Relaxed structures: PtNi3Ge2Si2

In PtNi3Ge2Si2, every Ge atom was replaced by Ti, Pd, Sn or Pb. Each began in the structure of PtNi3Ge2Si2, and the atoms and the lattice relaxed within its symmetry.

PtNi3Ge2Si2 (Pm), relaxed in PBE (VASP):
{"group": "Pm", "cell": {"a": 5.426, "b": 3.47, "c": 5.861, "beta": 90.4}, "sites": [["Ge", "1a", 0.17, 0, 0.4247], ["Ge", "1b", 0.3072, 0.5, 0.9031], ["Ni", "1a", 0.5176, 0, 0.6954], ["Ni", "1a", 0.9944, 0, 0.8094], ["Ni", "1b", 0.9896, 0.5, 0.1822], ["Pt", "1b", 0.5107, 0.5, 0.311], ["Si", "1a", 0.6928, 0, 0.0729], ["Si", "1b", 0.8177, 0.5, 0.6013]]}

PtNi3Pb2Si2 (Pm), held on the lattice of PtNi3Ge2Si2, relaxed in PBE (VASP):
{"group": "Pm", "cell": {"a": 5.426, "b": 3.47, "c": 5.861, "beta": 90.4}, "sites": [["Ni", "1a", 0.5512, 0, 0.6823], ["Ni", "1a", 0.9754, 0, 0.8199], ["Ni", "1b", 0.958, 0.5, 0.1504], ["Pb", "1a", 0.1598, 0, 0.4101], ["Pb", "1b", 0.3146, 0.5, 0.8961], ["Pt", "1b", 0.5377, 0.5, 0.3258], ["Si", "1a", 0.6908, 0, 0.0828], ["Si", "1b", 0.8124, 0.5, 0.6325]]}
